Relaxed structures: HgBr2

Hydrostatic pressure was applied to HgBr2. The atoms and the lattice relaxed at each pressure.

HgBr2 (Cmc21), relaxed in rev-vdW-DF2 (Quantum ESPRESSO):
{"group": "Cmc2_1", "cell": {"a": 4.506, "b": 6.959, "c": 12.489}, "sites": [["Br", "4a", 0, 0.0686, 0.1335], ["Br", "4a", 0, 0.3911, 0.3667], ["Hg", "4a", 0, 0.3384, 0.9998]]}

HgBr2 (Cmc21), at 1.5 GPa, relaxed in r2SCAN+D3(BJ) (VASP) (doubtful):
{"group": "Cmc2_1", "cell": {"a": 4.214, "b": 6.832, "c": 12.159}, "sites": [["Br", "4a", 0, 0.0573, 0.1354], ["Br", "4a", 0, 0.3794, 0.3647], ["Hg", "4a", 0, 0.3389, 0.9999]]}

HgBr2 (Cmc21), at 1.5 GPa, relaxed in rev-vdW-DF2 (Quantum ESPRESSO):
{"group": "Cmc2_1", "cell": {"a": 4.201, "b": 6.915, "c": 12.145}, "sites": [["Br", "4a", 0, 0.0647, 0.1376], ["Br", "4a", 0, 0.3803, 0.3627], ["Hg", "4a", 0, 0.3416, 0.9997]]}

HgBr2 (started in Cmc21), at 3 GPa, relaxed in r2SCAN+D3(BJ) (VASP) (doubtful):
{"group": "P6_3mc", "cell": {"a": 3.963, "c": 11.854}, "sites": [["Br", "2a", 0, 0, 0.3648], ["Br", "2b", "1/3", "2/3", 0.6351], ["Hg", "2b", "1/3", "2/3", 0.0001]]}

HgBr2 (started in Cmc21), at 3 GPa, relaxed in rev-vdW-DF2 (Quantum ESPRESSO):
{"group": "P6_3mc", "cell": {"a": 3.982, "c": 11.816}, "sites": [["Br", "2a", 0, 0, 0.363], ["Br", "2b", "1/3", "2/3", 0.6368], ["Hg", "2b", "1/3", "2/3", 0.0003]]}

HgBr2 (started in Cmc21), at 3 GPa, relaxed in LDA (GPAW) (doubtful):
{"group": "P6_3mc", "cell": {"a": 3.911, "c": 11.472}, "sites": [["Br", "2a", 0, 0, 0.3624], ["Br", "2b", "1/3", "2/3", 0.6374], ["Hg", "2b", "1/3", "2/3", 0.0003]]}

HgBr2 (started in Cmc21), at 3 GPa, relaxed in optB88-vdW (SIESTA) (doubtful):
{"group": "P6_3mc", "cell": {"a": 3.95, "c": 11.688}, "sites": [["Br", "2a", 0, 0, 0.3617], ["Br", "2b", "1/3", "2/3", 0.6379], ["Hg", "2b", "1/3", "2/3", 0.0004]]}

HgBr2 (started in Cmc21), at 4.5 GPa, relaxed in r2SCAN+D3(BJ) (VASP) (doubtful):
{"group": "P6_3mc", "cell": {"a": 3.924, "c": 11.703}, "sites": [["Br", "2a", 0, 0, 0.3626], ["Br", "2b", "1/3", "2/3", 0.6373], ["Hg", "2b", "1/3", "2/3", 0.0002]]}

HgBr2 (started in Cmc21), at 4.5 GPa, relaxed in rev-vdW-DF2 (Quantum ESPRESSO):
{"group": "P6_3mc", "cell": {"a": 3.941, "c": 11.666}, "sites": [["Br", "2a", 0, 0, 0.3607], ["Br", "2b", "1/3", "2/3", 0.639], ["Hg", "2b", "1/3", "2/3", 0.0003]]}

HgBr2 (started in Cmc21), at 4.5 GPa, relaxed in LDA (GPAW) (doubtful):
{"group": "P6_3mc", "cell": {"a": 3.875, "c": 11.348}, "sites": [["Br", "2a", 0, 0, 0.3603], ["Br", "2b", "1/3", "2/3", 0.6394], ["Hg", "2b", "1/3", "2/3", 0.0003]]}

HgBr2 (started in Cmc21), at 4.5 GPa, relaxed in optB88-vdW (SIESTA) (doubtful):
{"group": "P6_3mc", "cell": {"a": 3.919, "c": 11.551}, "sites": [["Br", "2a", 0, 0, 0.3598], ["Br", "2b", "1/3", "2/3", 0.6397], ["Hg", "2b", "1/3", "2/3", 0.0005]]}
